Crystal record: Ga3Al3P5Sb (P3m1)

This crystal was built from Ga3Al3As5Sb (P3m1; itself made from GaAs by substitution) by replacing As by P.

Quantum ESPRESSO relaxed the cell in PBE, with GBRV 1.5 ultrasoft PBE pseudopotentials, cutoffs of 50 Ry for the orbitals and 400 Ry for the density, and Gaussian smearing of 0.1 eV. That geometry also served for the hybrid HSE06 (VASP). A copy was also relaxed with the machine-learned potential PET-OMat-S and optB88-vdW (VASP).

Computing times, on virtual CPUs of a shared server
Method | k-points | One run
PBE (Quantum ESPRESSO) | 7×7×1 | 3.8 min on 6 CPUs
optB88-vdW (VASP) | 7×7×1 | not given
r2SCAN+D3(BJ) (VASP) | 7×7×1 | not given
HSE06 (VASP) | 4×4×1 | not given
PET-OMat-S | n/a | under 1 s on 1 CPU
One run is the wall time to compute the 12-atom cell from scratch, at fixed geometry with those k-points, plus any analysis of its bands, orbitals and charges, which differs between methods.

The formation energy's elemental references include orthorhombic P.

Property | Method and value
Band gap (eV) | PBE gives 0.00, HSE06 gives 0.45, optB88-vdW gives 0.00
Formation energy (eV/atom) | PBE gives −0.404, PET-OMat-S gives −0.403, optB88-vdW gives −0.455
Volume per atom (Å³) | PBE gives 22.24, PET-OMat-S gives 22.23, optB88-vdW gives 22.22
Bulk modulus (GPa) | PET-OMat-S gives 69

It has no band gap in PBE.

At 0 K, PET-OMat-S finds no imaginary vibration in a supercell of 48 atoms.

The crystal is trigonal, P3m1 (No. 156), with a = 3.961 Å, c = 19.640 Å. Its sites are Al 1a (0, 0, 0.3250), 1a (0, 0, 0.6815), 1b (1/3, 2/3, 0.8414); Ga 1b (1/3, 2/3, 0.1643), 1b (1/3, 2/3, 0.4861), 1a (0, 0, 0.0031); P 1a (0, 0, 0.1250), 1b (1/3, 2/3, 0.2867), 1a (0, 0, 0.4472), 1a (0, 0, 0.8026), 1b (1/3, 2/3, 0.9631); Sb 1b (1/3, 2/3, 0.6221).